Crystal record: La3Ru6Fe2C6 (Fmmm)

The starting structure is that of La3Ru8B6 (Fmmm), with the Ru on one of its sites replaced by Fe, and B replaced by C.

VASP relaxed the atoms and the lattice in PBE, with PBE PAW potentials (C, Fe_pv, Ru_pv, La), a 520 eV cutoff, Gaussian smearing of 0.1 eV and 6×6×6 k-points along the computed cell's own vectors. The spins are collinear and spin–orbit coupling is left out, so no moment has an orbital part. An atom's moment is the part within a sphere round it, so the atoms' moments needn't add up to the cell's.

Computing times, on virtual CPUs of a shared Intel Xeon server
Method | k-points | Work | Runs | Total CPU time
PBE (VASP) | 6×6×6 | 1 cell of 17 atoms, relaxed | 4 | 3.4 h
A total includes any relaxation, mostly from another method's geometry, and further runs for band edges, spin states, other properties or references, whose cells and meshes can differ.

The PBE formation energy is against the pure elements, each relaxed by the same method, and has no fitted corrections. In a test on known compounds, such values lay typically 0.05 eV per atom from measured enthalpies, and over 0.18 in one case of ten. It doesn't show whether the crystal is stable against other compounds.

The crystal is orthorhombic (Fmmm). Its 17-atom cell in POSCAR format:
La3Ru6Fe2C6
1.0
5.3889 0 0
-2.6945 -4.933 0
-2.6945 0 -8.1847
C Fe Ru La
6 2 6 3
Direct
0.3346 0.6691 0
0.6654 0.3309 0
0.8443 0.3341 0.3545
0.5102 0.6659 0.3545
0.1557 0.6659 0.6455
0.4898 0.3341 0.6455
0.75 0.5 0.5
0.25 0.5 0.5
0.0875 0.5 0.175
0.5935 0 0.1871
0.4065 0 0.8129
0.9125 0.5 0.825
0.4125 0.5 0.825
0.5875 0.5 0.175
0 0 0
0.188 0 0.3761
0.812 0 0.6239

Spin moments in μB, in the same order of atoms:
PBE: 0.00 0.00 0.00 0.00 0.00 0.00 0.00 0.00 0.00 0.00 0.00 0.00 0.00 0.00 0.00 0.00 0.00

Net spin moment of the 17-atom cell: PBE gives 0.00 μB
Formation energy: PBE gives −0.077 eV/atom
Volume: PBE gives 12.80 Å³ per atom

In PBE the state given has no atom with a moment of 0.1 μB or more, and no gap or one of under 0.1 eV. Its spins started with sizes of 3 μB on Fe. The crystal was first relaxed from a start with parallel spins, and one other pattern of signs was then tried at that geometry. That ended with much the same moments as the first. An order that wasn't tried may lie lower. The relaxation kept the symmetry of the atoms and their starting spins. Any distortions of under 0.02 Å were then averaged out.